Computed properties of BaZn2Sb2 (P-3m1)

The starting structure is a calculated one from the Open Quantum Materials Database.

How was it computed?
Structure relaxed by r2SCAN in our DFT code. Also run on that structure: MGGAC (VASP). Relaxed separately: PBEsol (GPAW) and the machine-learned potential PET-OMAD-S.

Computing times, on virtual CPUs of a shared AMD EPYC server
Method | k-points | One run
r2SCAN (our DFT code) | 10×10×5 | 47 s on 1 CPU
r2SCAN (VASP) | 10×10×5 | not given
PBEsol (GPAW) | 10×10×5 | not given
MGGAC (VASP) | 10×10×5 | not given
r2SCAN+SOC (our DFT code) | 10×10×5 | 1.7 min on 1 CPU
HSE06 (our DFT code) | 10×10×5 | 44 s on 8 CPUs
PET-OMAD-S | n/a | under 1 s on 1 CPU
One run is the wall time to compute the 5-atom cell from scratch, at fixed geometry with those k-points, plus any analysis of its bands, orbitals and charges, which differs between methods.

Spin-orbit coupling is left out of the properties listed below, though the crystal holds Sb. MGGAC is a meta-GGA whose exchange comes from a model hole and depends on the kinetic energy density alone. The density of states is a broadened average over interpolated bands, and can be 20% or more from the value at the Fermi level itself.

Where are the atoms?
The crystal is trigonal (P-3m1). Its primitive cell in extended XYZ format, in Å:
5
Lattice="4.5755 0 0 -2.2877 3.9625 0 0 0 8.019" pbc="T T T"
Zn 0 2.642 2.95
Zn 2.288 1.321 5.069
Sb 0 2.642 5.744
Sb 2.288 1.321 2.275
Ba 0 0 0

What does the calculation predict?
Property | Method and value
Band gap (eV) | r2SCAN gives 0.00, PBEsol gives 0.00, MGGAC gives 0.40
Formation energy (eV/atom) | r2SCAN gives −0.627, PBEsol gives −0.481, PET-OMAD-S gives −0.482
Volume per atom (Å³) | r2SCAN gives 29.08, PBEsol gives 28.04, PET-OMAD-S gives 28.07
Bulk modulus (GPa) | PET-OMAD-S gives 46
Density of states at E_F (states/eV per atom) | r2SCAN gives 0.04, PBEsol gives 0.05

It has no band gap in r2SCAN.

What has been measured?
A sample of this composition has been made, with a cell that fits Pnma (Brechtel et al., 1979).

What is known of its stability?
At 0 K, PET-OMAD-S finds no imaginary vibration in a supercell of 40 atoms.